Relaxed structures: Ti2W5C3N4

The amount of P in Ti2W5C3N4 was varied, by putting it in place of one N atom (site 2 of 4) in cells of 42 and 14 atoms. In each cell the atoms and the lattice relaxed.

Ti2W5C3N4 (P3m1), relaxed in PBEsol:
{"group": "P3m1", "cell": {"a": 2.88, "c": 19.631}, "sites": [["C", "1c", "2/3", "1/3", 0.1412], ["C", "1c", "2/3", "1/3", 0.5718], ["C", "1c", "2/3", "1/3", 0.7157], ["N", "1c", "2/3", "1/3", 0.2894], ["N", "1c", "2/3", "1/3", 0.4247], ["N", "1c", "2/3", "1/3", 0.8586], ["N", "1c", "2/3", "1/3", 0.999], ["Ti", "1a", 0, 0, 0.2147], ["Ti", "1a", 0, 0, 0.4999], ["W", "1a", 0, 0, 0.0735], ["W", "1a", 0, 0, 0.3572], ["W", "1a", 0, 0, 0.6407], ["W", "1a", 0, 0, 0.7849], ["W", "1a", 0, 0, 0.9288]]}

Ti2W5C3N4 (P3m1), relaxed in r2SCAN+SOC:
{"group": "P3m1", "cell": {"a": 2.893, "c": 19.736}, "sites": [["C", "1c", "2/3", "1/3", 0.1405], ["C", "1c", "2/3", "1/3", 0.5723], ["C", "1c", "2/3", "1/3", 0.7161], ["N", "1c", "2/3", "1/3", 0.2899], ["N", "1c", "2/3", "1/3", 0.4244], ["N", "1c", "2/3", "1/3", 0.8586], ["N", "1c", "2/3", "1/3", 0.9985], ["Ti", "1a", 0, 0, 0.2144], ["Ti", "1a", 0, 0, 0.5004], ["W", "1a", 0, 0, 0.0734], ["W", "1a", 0, 0, 0.3573], ["W", "1a", 0, 0, 0.6409], ["W", "1a", 0, 0, 0.7846], ["W", "1a", 0, 0, 0.9286]]}

Ti2W5C3N4 (P3m1), relaxed in HSE06:
{"group": "P3m1", "cell": {"a": 2.879, "c": 19.655}, "sites": [["C", "1c", "2/3", "1/3", 0.1404], ["C", "1c", "2/3", "1/3", 0.5722], ["C", "1c", "2/3", "1/3", 0.7162], ["N", "1c", "2/3", "1/3", 0.2901], ["N", "1c", "2/3", "1/3", 0.4244], ["N", "1c", "2/3", "1/3", 0.8585], ["N", "1c", "2/3", "1/3", 0.9985], ["Ti", "1a", 0, 0, 0.2144], ["Ti", "1a", 0, 0, 0.5005], ["W", "1a", 0, 0, 0.0734], ["W", "1a", 0, 0, 0.3573], ["W", "1a", 0, 0, 0.6408], ["W", "1a", 0, 0, 0.7847], ["W", "1a", 0, 0, 0.9286]]}

P substituting for N (site 2 of 4) in Ti2W5C3N4 (P3m1), 8.33% P, relaxed in r2SCAN:
{"group": "P31m", "cell": {"a": 5.05, "c": 19.875}, "sites": [["C", "1a", 0, 0, 0.2831], ["C", "1a", 0, 0, 0.4255], ["C", "1a", 0, 0, 0.8633], ["C", "2b", "1/3", "2/3", 0.2831], ["C", "2b", "1/3", "2/3", 0.4255], ["C", "2b", "1/3", "2/3", 0.8642], ["N", "1a", 0, 0, 0.004], ["N", "1a", 0, 0, 0.1421], ["N", "1a", 0, 0, 0.5723], ["N", "2b", "1/3", "2/3", 0.0041], ["N", "2b", "1/3", "2/3", 0.1422], ["N", "2b", "1/3", "2/3", 0.5703], ["N", "2b", "1/3", "2/3", 0.7063], ["P", "1a", 0, 0, 0.7169], ["Ti", "3c", 0, 0.644, 0.7895], ["Ti", "3c", 0, 0.6676, 0.4969], ["W", "3c", 0, 0.6527, 0.6383], ["W", "3c", 0, 0.6662, 0.0729], ["W", "3c", 0, 0.6667, 0.3577], ["W", "3c", 0, 0.6667, 0.2154], ["W", "3c", 0, 0.6675, 0.9298]]}

P substituting for N (site 2 of 4) in Ti2W5C3N4 (P3m1), 8.33% P, relaxed in PBEsol:
{"group": "P31m", "cell": {"a": 5.024, "c": 19.771}, "sites": [["C", "1a", 0, 0, 0.2835], ["C", "1a", 0, 0, 0.4259], ["C", "1a", 0, 0, 0.8621], ["C", "2b", "1/3", "2/3", 0.2835], ["C", "2b", "1/3", "2/3", 0.4259], ["C", "2b", "1/3", "2/3", 0.8637], ["N", "1a", 0, 0, 0.0035], ["N", "1a", 0, 0, 0.1421], ["N", "1a", 0, 0, 0.5723], ["N", "2b", "1/3", "2/3", 0.0035], ["N", "2b", "1/3", "2/3", 0.1421], ["N", "2b", "1/3", "2/3", 0.5701], ["N", "2b", "1/3", "2/3", 0.707], ["P", "1a", 0, 0, 0.7177], ["Ti", "3c", 0, 0.642, 0.7893], ["Ti", "3c", 0, 0.6676, 0.4973], ["W", "3c", 0, 0.6526, 0.6384], ["W", "3c", 0, 0.6663, 0.0728], ["W", "3c", 0, 0.6667, 0.3578], ["W", "3c", 0, 0.6667, 0.2151], ["W", "3c", 0, 0.6676, 0.9297]]}

P substituting for N (site 2 of 4) in Ti2W5C3N4 (P3m1), 8.33% P, relaxed in r2SCAN+SOC:
{"group": "P31m", "cell": {"a": 5.048, "c": 19.876}, "sites": [["C", "1a", 0, 0, 0.2832], ["C", "1a", 0, 0, 0.4255], ["C", "1a", 0, 0, 0.8632], ["C", "2b", "1/3", "2/3", 0.2832], ["C", "2b", "1/3", "2/3", 0.4255], ["C", "2b", "1/3", "2/3", 0.8641], ["N", "1a", 0, 0, 0.0039], ["N", "1a", 0, 0, 0.1422], ["N", "1a", 0, 0, 0.5722], ["N", "2b", "1/3", "2/3", 0.004], ["N", "2b", "1/3", "2/3", 0.1422], ["N", "2b", "1/3", "2/3", 0.5703], ["N", "2b", "1/3", "2/3", 0.7064], ["P", "1a", 0, 0, 0.7169], ["Ti", "3c", 0, 0.6439, 0.7895], ["Ti", "3c", 0, 0.6676, 0.4969], ["W", "3c", 0, 0.6527, 0.6383], ["W", "3c", 0, 0.6663, 0.0729], ["W", "3c", 0, 0.6667, 0.3577], ["W", "3c", 0, 0.6667, 0.2154], ["W", "3c", 0, 0.6675, 0.9297]]}

P substituting for N (site 2 of 4) in Ti2W5C3N4 (P3m1), 8.33% P, relaxed in HSE06:
{"group": "P31m", "cell": {"a": 5.024, "c": 19.791}, "sites": [["C", "1a", 0, 0, 0.2831], ["C", "1a", 0, 0, 0.4256], ["C", "1a", 0, 0, 0.8632], ["C", "2b", "1/3", "2/3", 0.2832], ["C", "2b", "1/3", "2/3", 0.4256], ["C", "2b", "1/3", "2/3", 0.8642], ["N", "1a", 0, 0, 0.0039], ["N", "1a", 0, 0, 0.1422], ["N", "1a", 0, 0, 0.5723], ["N", "2b", "1/3", "2/3", 0.0041], ["N", "2b", "1/3", "2/3", 0.1422], ["N", "2b", "1/3", "2/3", 0.5702], ["N", "2b", "1/3", "2/3", 0.7062], ["P", "1a", 0, 0, 0.7168], ["Ti", "3c", 0, 0.6449, 0.7895], ["Ti", "3c", 0, 0.6676, 0.4968], ["W", "3c", 0, 0.6524, 0.6382], ["W", "3c", 0, 0.6657, 0.073], ["W", "3c", 0, 0.6667, 0.3578], ["W", "3c", 0, 0.6667, 0.2153], ["W", "3c", 0, 0.6677, 0.9299]]}

P substituting for N (site 2 of 4) in Ti2W5C3N4 (P3m1), 25% P, relaxed in r2SCAN:
14
Lattice="2.9313 0 0 -1.4656 2.5386 0 0 0 20.382" pbc="T T T"
W 0 0 1.272
C 1.466 0.846 2.58
Ti 0 0 4.049
P 1.466 0.846 5.913
W 0 0 7.604
N 1.466 0.846 8.974
Ti 0 0 10.401
C 1.466 0.846 11.828
W 0 0 13.168
C 1.466 0.846 14.649
W 0 0 15.992
N 1.466 0.846 17.446
W 0 0 18.813
N 1.466 0.846 20.178

P substituting for N (site 2 of 4) in Ti2W5C3N4 (P3m1), 25% P, relaxed in PBEsol:
14
Lattice="2.915 0 0 -1.4575 2.5244 0 0 0 20.2886" pbc="T T T"
W 0 0 1.265
C 1.457 0.841 2.579
Ti 0 0 4.03
P 1.457 0.841 5.866
W 0 0 7.574
N 1.457 0.841 8.933
Ti 0 0 10.349
C 1.457 0.841 11.769
W 0 0 13.109
C 1.457 0.841 14.576
W 0 0 15.924
N 1.457 0.841 17.365
W 0 0 18.729
N 1.457 0.841 20.095

P substituting for N (site 2 of 4) in Ti2W5C3N4 (P3m1), 25% P, relaxed in r2SCAN+SOC:
14
Lattice="2.9302 0 0 -1.4651 2.5376 0 0 0 20.3837" pbc="T T T"
W 0 0 1.272
C 1.465 0.846 2.58
Ti 0 0 4.049
P 1.465 0.846 5.913
W 0 0 7.605
N 1.465 0.846 8.975
Ti 0 0 10.402
C 1.465 0.846 11.829
W 0 0 13.169
C 1.465 0.846 14.649
W 0 0 15.992
N 1.465 0.846 17.445
W 0 0 18.815
N 1.465 0.846 20.182

P substituting for N (site 2 of 4) in Ti2W5C3N4 (P3m1), 25% P, relaxed in HSE06:
14
Lattice="2.9157 0 0 -1.4579 2.5251 0 0 0 20.3079" pbc="T T T"
W 0 0 1.263
C 1.458 0.842 2.569
Ti 0 0 4.031
P 1.458 0.842 5.896
W 0 0 7.58
N 1.458 0.842 8.95
Ti 0 0 10.364
C 1.458 0.842 11.782
W 0 0 13.119
C 1.458 0.842 14.594
W 0 0 15.934
N 1.458 0.842 17.379
W 0 0 18.743
N 1.458 0.842 20.106
